Orthorhombic Sn2ZnF6 from first principles

This crystal was derived from Ca2MgF6 (Immm; itself made from CaF2 by substitution) by replacing Mg by Zn, then replacing Ca by Sn.

Method
Structure relaxed by PBEsol in the program GPAW. Also run on that structure: the hybrid HSE06@PBE (GPAW) and GLLB-SC (GPAW). Relaxed separately: the machine-learned potential PET-MAD-S 1.6.

Computing times, on virtual CPUs of a shared server
Method | k-points | One run
PBEsol (GPAW) | 7×7×7 | 3.2 min on 6 CPUs
GLLB-SC (GPAW) | 7×7×7 | 5.3 min on 2 CPUs
HSE06@PBE (GPAW) | 4×4×4 | 10 min on 4 CPUs
PET-MAD-S 1.6 | n/a | under 1 s on 1 CPU
One run is the wall time to compute the 9-atom cell from scratch, at fixed geometry with those k-points, plus any analysis of its bands, orbitals and charges, which differs between methods.

A machine-learned potential finds that this structure, once disturbed, distorts and gains at least 66 meV per atom. The HSE06@PBE k-mesh misses a band edge, which was reached by a step of 0.17 eV along the PBEsol bands. In PBEsol, the conduction edge lies off the points of symmetry and was only roughly located, which at times puts the electron mass 10% or more off.

Properties
Property | Method and value
Band gap (eV) | PBEsol gives 2.89, HSE06@PBE gives 4.08, GLLB-SC gives 5.01
Formation energy (eV/atom) | PBEsol gives −2.164, PET-MAD-S 1.6 gives −2.376
Volume per atom (Å³) | PBEsol gives 14.84, PET-MAD-S 1.6 gives 15.31
Harmonic-mean electron mass (m_e) | PBEsol gives 0.561, GLLB-SC gives 0.612

In PBEsol the gap is indirect; the valence edge is mainly F p and Sn s.

Stability
At 0 K, PET-MAD-S 1.6 finds it unstable, with imaginary vibration at the zone centre (down to 105i cm⁻¹).

Structure
The crystal is orthorhombic (Immm). Its primitive cell in fractional coordinates:
a, b, c = 4.063, 5.274, 7.065 Å; α, β, γ = 111.92°, 106.71°, 90°
F 0.3749 0.1276 0.7498
F 0.3749 0.6222 0.7498
F 0.6251 0.3778 0.2502
F 0.6251 0.8724 0.2502
F 0 0.752 0
F 0 0.248 0
Zn 0.5 0.5 0
Sn 0.8534 0.8534 0.7067
Sn 0.1466 0.1466 0.2933

Zn has 8 F at 2.03 to 2.43 Å; Sn has 6 F at 2.25 to 2.44 Å.